Trigonal Zr2Si3C4Ge from first principles

Zr2Si3C4Ge was derived from Sn2Si3C4Ge (R3m; itself made from SiC by substitution) by replacing Sn by Zr.

Method
We optimised the atoms and lattice with plane-wave rev-vdW-DF2 in VASP, keeping the symmetry.

Computing times, on virtual CPUs of a shared server
Method | k-points | One run
rev-vdW-DF2 (VASP) | 10×10×10 | 2.6 min on 8 CPUs
r2SCAN (VASP) | 10×10×10 | 7.9 min on 6 CPUs
One run is the wall time to compute the 10-atom cell from scratch, at fixed geometry with those k-points, plus any analysis of its bands, orbitals and charges, which differs between methods.

The density of states is a broadened average over interpolated bands, and can be 20% or more from the value at the Fermi level itself. The formation energy's elemental references include diamond-cubic C.

Structure
{"space_group": "R3m (No. 160, hexagonal axes)", "abc_angstrom": [3.182, 3.182, 47.236], "angles": [90, 90, 120], "sites": [["C", "3a", 0, 0, 0.878], ["C", "3a", 0, 0, 0.5971], ["C", "3a", 0, 0, 0.1413], ["C", "3a", 0, 0, 0.983], ["Si", "3a", 0, 0, 0.918], ["Si", "3a", 0, 0, 0.6382], ["Si", "3a", 0, 0, 0.4636], ["Ge", "3a", 0, 0, 0.4111], ["Zr", "3a", 0, 0, 0.19], ["Zr", "3a", 0, 0, 0.0296]]}

Properties
Method | Formation energy (eV/atom) | Volume per atom (Å³) | Density of states at E_F (states/eV per atom)
rev-vdW-DF2 | −0.056 | 13.81 | 0.19

It has no band gap in rev-vdW-DF2, and the states at the Fermi level are mainly Zr d.